Relaxed structures: Pb6S5Se

One point defect at a time was put into Pb6S5Se: S vacancy (site 3 of 3); Se-on-S antisite (site 3 of 3). The perfect cell has 24 atoms. Its lattice was held, and the atoms relaxed.

Pb6S5Se (P2/m), relaxed in LDA (CP2K):
{"group": "P2/m", "cell": {"a": 7.151, "b": 4.132, "c": 10.121, "beta": 90.02}, "sites": [["Pb", "1c", 0, 0, 0.5], ["Pb", "1h", 0.5, 0.5, 0.5], ["Pb", "2m", 0.3382, 0, 0.8308], ["Pb", "2n", 0.1716, 0.5, 0.1725], ["S", "1e", 0.5, 0.5, 0], ["S", "2m", 0.3334, 0, 0.3374], ["S", "2n", 0.1668, 0.5, 0.6665], ["Se", "1a", 0, 0, 0]]}

A neutral S vacancy (site 3 of 3) in Pb6S5Se (P2/m), 24-atom cell, relaxed in r2SCAN (VASP):
{"group": "C2/m", "cell": {"a": 14.715, "b": 8.498, "c": 12.748, "beta": 125.24}, "sites": [["Pb", "4h", 0, 0.2526, 0.5], ["Pb", "4i", 0.2439, 0, 0.1686], ["Pb", "4i", 0.2482, 0.5, 0.4983], ["Pb", "4i", 0.2492, 0, 0.8277], ["Pb", "8j", 0.0037, 0.245, 0.166], ["S", "2b", 0, 0.5, 0], ["S", "4i", 0.0002, 0, 0.6685], ["S", "4i", 0.0017, 0.5, 0.6699], ["S", "8j", 0.2482, 0.2521, 0.6631], ["Se", "4e", 0.25, 0.25, 0]]}

A neutral S vacancy (site 3 of 3) in Pb6S5Se (P2/m), 24-atom cell, relaxed in PBEsol (Quantum ESPRESSO):
{"group": "C2/m", "cell": {"a": 14.521, "b": 8.388, "c": 12.58, "beta": 125.23}, "sites": [["Pb", "4h", 0, 0.2522, 0.5], ["Pb", "4i", 0.2443, 0, 0.169], ["Pb", "4i", 0.2483, 0.5, 0.4983], ["Pb", "4i", 0.2493, 0, 0.8274], ["Pb", "8j", 0.0039, 0.2454, 0.1663], ["S", "2b", 0, 0.5, 0], ["S", "4i", 0.0002, 0, 0.3325], ["S", "4i", 0.0028, 0.5, 0.6721], ["S", "8j", 0.2479, 0.2516, 0.6626], ["Se", "4e", 0.25, 0.25, 0]]}

A neutral S vacancy (site 3 of 3) in Pb6S5Se (P2/m), 24-atom cell, relaxed in LDA (CP2K):
{"group": "C2/m", "cell": {"a": 14.303, "b": 8.263, "c": 12.391, "beta": 125.23}, "sites": [["Pb", "4h", 0, 0.2524, 0.5], ["Pb", "4i", 0.2433, 0, 0.1683], ["Pb", "4i", 0.2481, 0.5, 0.4981], ["Pb", "4i", 0.2493, 0, 0.8277], ["Pb", "8j", 0.004, 0.2442, 0.1656], ["S", "2b", 0, 0.5, 0], ["S", "4i", 0, 0, 0.6676], ["S", "4i", 0.0027, 0.5, 0.6723], ["S", "8j", 0.2477, 0.2514, 0.6623], ["Se", "4e", 0.25, 0.25, 0]]}

A neutral Se-on-S antisite (site 3 of 3) in Pb6S5Se (P2/m), 24-atom cell, relaxed in r2SCAN (VASP):
{"group": "C2/m", "cell": {"a": 14.715, "b": 8.498, "c": 12.748, "beta": 125.24}, "sites": [["Pb", "4h", 0, 0.248, 0.5], ["Pb", "4i", 0.2452, 0.5, 0.8241], ["Pb", "4i", 0.2483, 0, 0.4981], ["Pb", "4i", 0.2498, 0.5, 0.1715], ["Pb", "8j", 0.0038, 0.254, 0.172], ["S", "2b", 0, 0.5, 0], ["S", "4i", 0.0004, 0, 0.6672], ["S", "4i", 0.0026, 0.5, 0.3382], ["S", "8j", 0.2481, 0.2495, 0.6628], ["Se", "2a", 0, 0, 0], ["Se", "4e", 0.25, 0.25, 0]]}

A neutral Se-on-S antisite (site 3 of 3) in Pb6S5Se (P2/m), 24-atom cell, relaxed in PBEsol (Quantum ESPRESSO):
{"group": "C2/m", "cell": {"a": 14.521, "b": 8.388, "c": 12.58, "beta": 125.23}, "sites": [["Pb", "4h", 0, 0.2478, 0.5], ["Pb", "4i", 0.245, 0.5, 0.8237], ["Pb", "4i", 0.2482, 0, 0.498], ["Pb", "4i", 0.2498, 0.5, 0.1718], ["Pb", "8j", 0.0041, 0.2543, 0.1722], ["S", "2b", 0, 0.5, 0], ["S", "4i", 0.0006, 0, 0.6676], ["S", "4i", 0.0029, 0.5, 0.3386], ["S", "8j", 0.248, 0.2495, 0.6626], ["Se", "2a", 0, 0, 0], ["Se", "4e", 0.25, 0.25, 0]]}

A neutral Se-on-S antisite (site 3 of 3) in Pb6S5Se (P2/m), 24-atom cell, relaxed in LDA (CP2K):
{"group": "C2/m", "cell": {"a": 14.303, "b": 8.263, "c": 12.391, "beta": 125.23}, "sites": [["Pb", "4h", 0, 0.248, 0.5], ["Pb", "4i", 0.2453, 0.5, 0.8241], ["Pb", "4i", 0.2484, 0, 0.4983], ["Pb", "4i", 0.2499, 0.5, 0.1717], ["Pb", "8j", 0.0039, 0.2542, 0.1721], ["S", "2b", 0, 0.5, 0], ["S", "4i", 0.0005, 0, 0.6673], ["S", "4i", 0.0027, 0.5, 0.3384], ["S", "8j", 0.248, 0.2494, 0.6626], ["Se", "2a", 0, 0, 0], ["Se", "4e", 0.25, 0.25, 0]]}
